Orthorhombic SrNiCd from first principles

The starting structure is that of SrPtCd (Pnma), with Pt replaced by Ni.

Method
VASP relaxed the atoms and the lattice in PBE, with PBE PAW potentials (Ni_pv, Sr_sv, Cd), a 520 eV cutoff, Gaussian smearing of 0.1 eV and 4×6×3 k-points along the computed cell's own vectors. The spins are collinear and spin–orbit coupling is left out, so no moment has an orbital part. An atom's moment is the part within a sphere round it, so the atoms' moments needn't add up to the cell's.

Computing times, on virtual CPUs of a shared server
Method | k-points | Work | Runs | Total CPU time
PBE (VASP) | 4×6×3 | 1 cell of 12 atoms, relaxed | 8 | 12 h
A total includes any relaxation, mostly from another method's geometry, and further runs for band edges, spin states, other properties or references, whose cells and meshes can differ.

The PBE formation energy is against the pure elements, each relaxed by the same method, and has no fitted corrections. In a test on known compounds, such values lay typically 0.05 eV per atom from measured enthalpies, and over 0.18 in one case of ten. It doesn't show whether the crystal is stable against other compounds.

Structure
The crystal is orthorhombic, Pnma (No. 62), with a = 7.545 Å, b = 4.373 Å, c = 8.535 Å. These and the sites are of the conventional cell, and the computed one has 12 atoms.

Element | Site | Position | Spin moment in PBE (μB)
Ni | 4c | 0.2799, 1/4, 0.3751 | 0.00
Sr | 4c | 0.0258, 1/4, 0.6810 | 0.00
Cd | 4c | 0.1475, 1/4, 0.0644 | 0.00

Results
Net spin moment of the 12-atom cell: PBE gives 0.00 μB
Formation energy: PBE gives −0.128 eV/atom
Volume: PBE gives 23.47 Å³ per atom

In PBE the state given has no atom with a moment of 0.1 μB or more, and no gap or one of under 0.1 eV. Its spins started with sizes of 1.5 μB on Ni. The crystal was first relaxed from a start with parallel spins, and two other patterns of signs were then tried at that geometry. Both ended with much the same moments as the first. An order that wasn't tried may lie lower. The relaxation kept the symmetry of the atoms and their starting spins. Any distortions of under 0.02 Å were then averaged out.